Computed properties of Cu3Au3Ag2In6Sn2 (Fmm2)

Cu3Au3Ag2In6Sn2 was derived from Au3AgIn3Sn (Pmm2; itself made from Au4In3Sn by substitution) by replacing 50% of the Au by Cu in an ordered pattern.

We optimised the atoms and lattice with plane-wave r2SCAN in VASP, keeping the symmetry. For comparison we relaxed it with PBEsol (Quantum ESPRESSO) and the machine-learned potential PET-MAD-S 1.6.

Computing times, on virtual CPUs of a shared Intel Xeon server
Method | k-points | One run
r2SCAN (VASP) | 5×5×5 | not given
r2SCAN (GPAW) | 5×5×5 | 42 min on 8 CPUs
PBEsol (Quantum ESPRESSO) | 5×5×5 | not given
PET-MAD-S 1.6 | n/a | under 1 s on 1 CPU
One run is the wall time to compute the 16-atom cell from scratch, at fixed geometry with those k-points, plus any analysis of its bands, orbitals and charges, which differs between methods.

The density of states is a broadened average over interpolated bands, and can be 20% or more from the value at the Fermi level itself.

Formation energy (eV/atom): r2SCAN gives −0.043, PBEsol gives −0.071, PET-MAD-S 1.6 gives −0.026
Volume per atom (Å³): r2SCAN gives 19.97, PBEsol gives 19.25, PET-MAD-S 1.6 gives 19.90
Density of states within 0.4 eV of E_F (states/eV per atom): r2SCAN gives 0.30, PBEsol gives 0.30

It has no band gap in r2SCAN.

At 0 K, PET-MAD-S 1.6 finds a vibration that is very soft or unstable. Its r2SCAN energy of mixing from Au3AgIn3Sn and Cu3AgIn3Sn in the Pmm2 structure is +17 meV/atom.

The crystal is orthorhombic (Fmm2). Its primitive cell in fractional coordinates:
a, b, c = 5.627, 5.627, 10.888 Å; α, β, γ = 102.02°, 102.02°, 101.17°
Ag 0.2133 0.2133 0.9267
Ag 0.7133 0.7133 0.9267
In 0.6836 0.1836 0.8671
In 0.1692 0.6692 0.8384
In 0.0479 0.0966 0.1445
In 0.5966 0.5479 0.1445
In 0.0755 0.0755 0.6511
In 0.5755 0.5755 0.6511
Sn 0.1783 0.6783 0.3401
Sn 0.6618 0.1618 0.3401
Cu 0.0953 0.5953 0.0807
Cu 0.4854 0.9854 0.0807
Cu 0.0405 0.5405 0.581
Au 0.5457 0.0457 0.5914
Au 0.1961 0.2219 0.418
Au 0.7219 0.6961 0.418